Relaxed structures: La2ScRh4Ge3

In La2ScRh4Ge3, one Ge atom in 9 (5-fold site) was replaced by Zn or As. All runs used one cell of 30 atoms, in which the atoms and the lattice relaxed.

La2ScRh4Ge3 (started in C222), relaxed in HSE12s:
{"group": "P-4m2", "cell": {"a": 4.188, "c": 10.768}, "sites": [["Ge", "1b", 0.5, 0.5, 0], ["Ge", "2g", 0, 0.5, 0.6212], ["La", "2g", 0, 0.5, 0.2611], ["Rh", "1c", 0.5, 0.5, 0.5], ["Rh", "1d", 0, 0, 0.5], ["Rh", "2g", 0, 0.5, 0.853], ["Sc", "1a", 0, 0, 0]]}

La2ScRh4Ge3 (C222), relaxed in HSE06:
{"group": "C222", "cell": {"a": 5.922, "b": 5.923, "c": 10.805}, "sites": [["Ge", "2b", 0, 0.5, 0], ["Ge", "4k", 0.25, 0.25, 0.3784], ["La", "4k", 0.25, 0.25, 0.7397], ["Rh", "2c", 0, 0.5, 0.5], ["Rh", "2d", 0, 0, 0.5], ["Rh", "4k", 0.25, 0.25, 0.1474], ["Sc", "2a", 0, 0, 0]]}

Zn substituting for Ge (5-fold site) in La2ScRh4Ge3 (C222), 1 in 9, relaxed in r2SCAN:
30
Lattice="-4.1919 4.2272 0 -4.195 -8.4574 0 0 0 10.8039" pbc="T T T"
Sc -4.228 -4.187 0.005
Sc -4.193 -0.001 0
Sc -4.158 4.185 0.005
Ge -6.308 -2.094 0.058
Ge -2.078 2.092 0.058
Rh -6.29 -4.23 1.61
Rh -2.112 -4.155 1.571
Rh -2.082 -0.074 1.571
La -4.194 -6.343 2.817
La -4.222 -2.11 2.844
La -4.164 2.108 2.844
Ge -6.29 -4.23 4.121
Ge -2.1 -4.224 4.084
Ge -2.094 -0.005 4.084
Rh -4.184 -4.2 5.383
Rh -6.273 -2.101 5.371
Rh -2.097 -2.115 5.394
Rh -4.193 -0.001 5.394
Rh -2.113 2.099 5.371
Rh -4.202 4.198 5.383
Zn -4.194 -6.343 6.747
Ge -4.201 -2.101 6.7
Ge -4.185 2.099 6.7
La -6.29 -4.23 7.911
La -2.119 -4.209 7.977
La -2.075 -0.02 7.977
Rh -4.288 -2.106 9.208
Rh -4.098 2.104 9.208
Rh -4.194 -6.343 9.325
Ge -2.097 -2.115 10.731

Zn substituting for Ge (5-fold site) in La2ScRh4Ge3 (C222), 1 in 9, relaxed in PBEsol:
30
Lattice="-4.1543 4.192 0 -4.1568 -8.3865 0 0 0 10.7239" pbc="T T T"
Sc -4.194 -4.149 0.003
Sc -4.155 -0.001 -0.001
Sc -4.117 4.147 0.003
Ge -6.253 -2.072 0.072
Ge -2.058 2.07 0.072
Rh -6.234 -4.194 1.598
Rh -2.095 -4.104 1.552
Rh -2.061 -0.089 1.552
La -4.156 -6.29 2.789
La -4.185 -2.093 2.821
La -4.126 2.092 2.821
Ge -2.081 -4.188 4.036
Ge -2.075 -0.005 4.036
Ge -6.234 -4.194 4.08
Rh -4.145 -4.174 5.348
Rh -6.225 -2.082 5.333
Rh -0.011 -0.02 5.348
Rh -2.085 2.08 5.333
Rh -2.078 -2.097 5.35
Rh -4.155 -0.001 5.351
Zn -4.156 -6.29 6.73
Ge -4.164 -2.084 6.659
Ge -4.147 2.082 6.659
La -6.234 -4.194 7.852
La -2.101 -4.174 7.92
La -2.055 -0.02 7.92
Rh -4.261 -2.085 9.14
Rh -4.049 2.084 9.14
Rh -4.156 -6.29 9.266
Ge -2.078 -2.097 10.631

Zn substituting for Ge (5-fold site) in La2ScRh4Ge3 (C222), 1 in 9, relaxed in HSE06 (doubtful: this method may have relaxed the cell to another structure than the given one):
30
Lattice="-4.2077 4.1831 0 -4.2099 -8.3683 0 0 0 10.8105" pbc="T T T"
Sc -4.277 -4.09 0.02
Sc -4.208 -0.001 0.018
Sc -4.14 4.088 0.02
Ge -6.359 -2.002 0.139
Ge -2.058 2.001 0.139
Rh -2.127 -3.771 1.537
Rh -2.082 -0.413 1.537
Rh -6.313 -4.185 1.614
La -4.21 -6.276 2.833
La -4.333 -2.066 2.925
La -4.084 2.064 2.925
Ge -6.313 -4.185 4.136
Ge -2.129 -4.141 4.078
Ge -2.08 -0.044 4.078
Rh -4.203 -4.158 5.376
Rh -6.309 -2.061 5.364
Rh -2.105 -2.092 5.416
Rh -4.208 -0.001 5.373
Rh -2.108 2.059 5.364
Rh -4.214 4.156 5.376
Ge -4.233 -2.082 6.685
Ge -4.184 2.08 6.685
Zn -4.21 -6.276 6.783
La -6.313 -4.185 7.916
La -2.116 -4.139 7.945
La -2.093 -0.045 7.945
Rh -4.401 -2.056 9.203
Rh -4.015 2.054 9.203
Rh -4.21 -6.276 9.415
Ge -2.105 -2.092 10.487

As substituting for Ge (5-fold site) in La2ScRh4Ge3 (C222), 1 in 9, relaxed in r2SCAN:
30
Lattice="-4.1804 4.1795 0 -4.1802 -8.3588 0 0 0 10.918" pbc="T T T"
Sc -4.18 0 0.013
Rh -6.27 -4.179 1.602
Rh -2.091 -4.168 1.609
Rh -2.089 -0.012 1.609
La -4.18 -6.269 2.797
La -4.19 -2.098 2.845
La -4.17 2.098 2.845
Ge -6.27 -4.179 4.113
Ge -6.27 -0.001 4.12
Ge -2.091 0.001 4.12
Rh -4.18 -8.337 5.467
Rh -6.251 -6.267 5.461
Rh -4.181 -4.201 5.467
Rh -6.29 -2.092 5.461
Rh -2.09 -2.09 5.461
Rh -4.18 0 5.463
As -4.18 -6.269 6.847
Ge -4.187 -2.096 6.784
Ge -4.174 2.096 6.784
La -6.27 -4.179 8.074
La -6.263 0.005 8.087
La -2.098 -0.005 8.087
Rh -4.18 -6.269 9.327
Rh -4.18 -2.082 9.299
Rh -4.181 2.082 9.299
Ge -6.261 -6.276 10.913
Sc -4.185 -4.161 10.913
Ge -6.28 -2.083 10.913
Ge -2.09 -2.09 10.913
Sc -4.176 4.161 10.913

As substituting for Ge (5-fold site) in La2ScRh4Ge3 (C222), 1 in 9, relaxed in PBEsol:
30
Lattice="-4.1454 4.1434 0 -4.1453 -8.2867 0 0 0 10.8335" pbc="T T T"
Ge -2.073 -2.072 0.003
Sc -4.145 0 0.009
Rh -6.218 -4.143 1.585
Rh -2.073 -4.142 1.591
Rh -2.072 -0.001 1.591
La -4.145 -6.215 2.782
La -4.151 -2.079 2.814
La -4.139 2.079 2.814
Ge -6.218 -4.143 4.069
Ge -6.217 0 4.075
Ge -2.074 0 4.075
Rh -4.145 -8.268 5.427
Rh -6.202 -6.213 5.422
Rh -4.146 -4.162 5.427
Rh -6.234 -2.074 5.422
Rh -2.073 -2.072 5.419
Rh -4.145 0 5.42
As -4.145 -6.215 6.79
Ge -4.149 -2.076 6.75
Ge -4.142 2.076 6.75
La -6.218 -4.143 8.017
La -6.212 0 8.026
La -2.079 0 8.026
Rh -4.145 -6.215 9.246
Rh -4.137 -2.067 9.238
Rh -4.154 2.067 9.238
Ge -6.212 -6.218 10.824
Sc -4.147 -4.134 10.829
Ge -6.224 -2.069 10.824
Sc -4.144 4.134 10.829

As substituting for Ge (5-fold site) in La2ScRh4Ge3 (C222), 1 in 9, relaxed in HSE12s:
30
Lattice="-4.1753 4.1747 0 -4.1746 -8.3488 0 0 0 10.8155" pbc="T T T"
Sc -4.175 0 0.011
Rh -6.262 -4.174 1.581
Rh -2.088 -4.162 1.588
Rh -2.087 -0.013 1.588
La -4.175 -6.262 2.796
La -4.186 -2.097 2.839
La -4.164 2.097 2.839
Ge -6.262 -4.174 4.08
Ge -6.261 0 4.087
Ge -2.089 0 4.087
Rh -4.174 -8.324 5.417
Rh -6.24 -6.259 5.411
Rh -4.175 -4.199 5.417
Rh -6.284 -2.089 5.411
Rh -2.087 -2.087 5.412
Rh -4.175 0 5.412
Ge -4.183 -2.092 6.714
Ge -4.167 2.093 6.714
As -4.175 -6.262 6.779
La -6.262 -4.174 7.97
La -6.259 0.003 7.989
La -2.091 -0.002 7.989
Rh -4.175 -6.262 9.241
Rh -4.175 -2.08 9.218
Rh -4.175 2.081 9.218
Ge -6.252 -6.268 10.811
Sc -4.18 -4.157 10.81
Ge -6.272 -2.08 10.811
Ge -2.087 -2.087 10.81
Sc -4.17 4.158 10.81

As substituting for Ge (5-fold site) in La2ScRh4Ge3 (C222), 1 in 9, relaxed in HSE06:
30
Lattice="-4.1771 4.1743 0 -4.1764 -8.3479 0 0 0 10.8516" pbc="T T T"
Sc -4.177 0 0.015
Rh -6.265 -4.174 1.588
Rh -2.089 -4.157 1.598
Rh -2.087 -0.017 1.598
La -4.177 -6.261 2.792
La -4.191 -2.098 2.846
La -4.163 2.098 2.846
Ge -6.265 -4.174 4.09
Ge -6.263 -0.001 4.097
Ge -2.09 0.001 4.097
Rh -4.177 -8.322 5.435
Rh -6.242 -6.258 5.43
Rh -4.176 -4.2 5.435
Rh -6.288 -2.089 5.43
Rh -2.088 -2.087 5.43
Rh -4.177 0 5.431
Ge -4.186 -2.094 6.739
Ge -4.168 2.095 6.739
As -4.177 -6.261 6.807
La -6.265 -4.174 8.004
La -6.26 0.003 8.023
La -2.094 -0.003 8.023
Rh -4.176 -2.078 9.244
Rh -4.178 2.079 9.244
Rh -4.177 -6.261 9.271
Ge -6.254 -6.27 10.847
Sc -4.184 -4.153 10.844
Ge -6.277 -2.077 10.847
Ge -2.088 -2.087 10.844
Sc -4.17 4.153 10.844
